Relaxed structures: TiWO5

Biaxial strain was applied to TiWO5 in the (001) plane. Positive strain is tensile. Indices refer to the conventional cell of the ordered crystal (Pmn21). The atoms and the rest of the lattice relaxed, so that the only stress is the imposed one.

TiWO5 (Pmn21), -2.4% biaxial strain in the (001) plane, relaxed in r2SCAN (VASP):
{"group": "Pmn2_1", "cell": {"a": 3.701, "b": 3.78, "c": 12.847}, "sites": [["O", "2a", 0, 0.4797, 0.8486], ["O", "2a", 0, 0.4954, 0.1427], ["O", "2a", 0, 0.9879, 0.992], ["O", "2a", 0, 0.9979, 0.6947], ["O", "2a", 0, 0.9983, 0.3249], ["Ti", "2a", 0, 0.9523, 0.1447], ["W", "2a", 0, 0.949, 0.8524]]}

TiWO5 (Pmn21), -2.4% biaxial strain in the (001) plane, relaxed in PBE (VASP):
{"group": "Pmn2_1", "cell": {"a": 3.722, "b": 3.824, "c": 12.964}, "sites": [["O", "2a", 0, 0.4817, 0.8493], ["O", "2a", 0, 0.4997, 0.1411], ["O", "2a", 0, 0.9883, 0.9918], ["O", "2a", 0, 0.9972, 0.6951], ["O", "2a", 0, 0.9977, 0.3261], ["Ti", "2a", 0, 0.949, 0.1441], ["W", "2a", 0, 0.9489, 0.8526]]}

TiWO5 (Pmn21), -1.2% biaxial strain in the (001) plane, relaxed in r2SCAN (VASP):
{"group": "Pmn2_1", "cell": {"a": 3.746, "b": 3.827, "c": 12.704}, "sites": [["O", "2a", 0, 0.0058, 0.3255], ["O", "2a", 0, 0.4761, 0.8479], ["O", "2a", 0, 0.4972, 0.1456], ["O", "2a", 0, 0.9861, 0.9918], ["O", "2a", 0, 0.9978, 0.6932], ["Ti", "2a", 0, 0.9451, 0.1453], ["W", "2a", 0, 0.9383, 0.8506]]}

TiWO5 (Pmn21), -1.2% biaxial strain in the (001) plane, relaxed in PBE (VASP):
{"group": "Pmn2_1", "cell": {"a": 3.768, "b": 3.871, "c": 12.821}, "sites": [["O", "2a", 0, 0.0053, 0.3267], ["O", "2a", 0, 0.479, 0.8485], ["O", "2a", 0, 0.5015, 0.1441], ["O", "2a", 0, 0.9867, 0.9917], ["O", "2a", 0, 0.9975, 0.6936], ["Ti", "2a", 0, 0.9426, 0.1446], ["W", "2a", 0, 0.939, 0.8508]]}

TiWO5 (Pmn21), +1.2% biaxial strain in the (001) plane, relaxed in r2SCAN (VASP):
{"group": "Pmn2_1", "cell": {"a": 3.837, "b": 3.92, "c": 12.458}, "sites": [["O", "2a", 0, 0.0182, 0.3257], ["O", "2a", 0, 0.474, 0.8471], ["O", "2a", 0, 0.5011, 0.1491], ["O", "2a", 0, 0.9853, 0.9918], ["O", "2a", 0, 0, 0.6909], ["Ti", "2a", 0, 0.9335, 0.1473], ["W", "2a", 0, 0.9223, 0.8482]]}

TiWO5 (Pmn21), +1.2% biaxial strain in the (001) plane, relaxed in PBE (VASP):
{"group": "Pmn2_1", "cell": {"a": 3.859, "b": 3.965, "c": 12.573}, "sites": [["O", "2a", 0, 0.0177, 0.3265], ["O", "2a", 0, 0.4781, 0.8476], ["O", "2a", 0, 0.5062, 0.1476], ["O", "2a", 0, 0.9865, 0.9917], ["O", "2a", 0, 0.9998, 0.6914], ["Ti", "2a", 0, 0.9325, 0.1468], ["W", "2a", 0, 0.9241, 0.8484]]}

TiWO5 (Pmn21), +2.4% biaxial strain in the (001) plane, relaxed in r2SCAN (VASP):
{"group": "Pmn2_1", "cell": {"a": 3.883, "b": 3.966, "c": 12.351}, "sites": [["O", "2a", 0, 0.0015, 0.69], ["O", "2a", 0, 0.0229, 0.3255], ["O", "2a", 0, 0.4752, 0.8468], ["O", "2a", 0, 0.5042, 0.1502], ["O", "2a", 0, 0.9867, 0.9918], ["Ti", "2a", 0, 0.9296, 0.1484], ["W", "2a", 0, 0.9168, 0.8473]]}

TiWO5 (Pmn21), +2.4% biaxial strain in the (001) plane, relaxed in PBE (VASP):
{"group": "Pmn2_1", "cell": {"a": 3.905, "b": 4.012, "c": 12.463}, "sites": [["O", "2a", 0, 0.0013, 0.6905], ["O", "2a", 0, 0.0228, 0.3262], ["O", "2a", 0, 0.4792, 0.8473], ["O", "2a", 0, 0.5091, 0.1489], ["O", "2a", 0, 0.9874, 0.9917], ["Ti", "2a", 0, 0.9287, 0.1479], ["W", "2a", 0, 0.9184, 0.8474]]}

TiWO5 (Pmn21), +2.4% biaxial strain in the (001) plane, other dimensions held, relaxed in r2SCAN (VASP):
{"group": "Pmn2_1", "cell": {"a": 3.883, "b": 3.966, "c": 12.578}, "sites": [["O", "2a", 0, 0.0005, 0.6921], ["O", "2a", 0, 0.0199, 0.3252], ["O", "2a", 0, 0.4791, 0.8471], ["O", "2a", 0, 0.5083, 0.1487], ["O", "2a", 0, 0.986, 0.9909], ["Ti", "2a", 0, 0.934, 0.1477], ["W", "2a", 0, 0.9217, 0.8482]]}

TiWO5 (Pmn21), +2.4% biaxial strain in the (001) plane, other dimensions held, relaxed in PBE (VASP):
{"group": "Pmn2_1", "cell": {"a": 3.905, "b": 4.012, "c": 12.692}, "sites": [["O", "2a", 0, 0.0003, 0.6926], ["O", "2a", 0, 0.0194, 0.3262], ["O", "2a", 0, 0.4835, 0.8477], ["O", "2a", 0, 0.5138, 0.1472], ["O", "2a", 0, 0.9875, 0.9908], ["Ti", "2a", 0, 0.9335, 0.1471], ["W", "2a", 0, 0.9236, 0.8484]]}
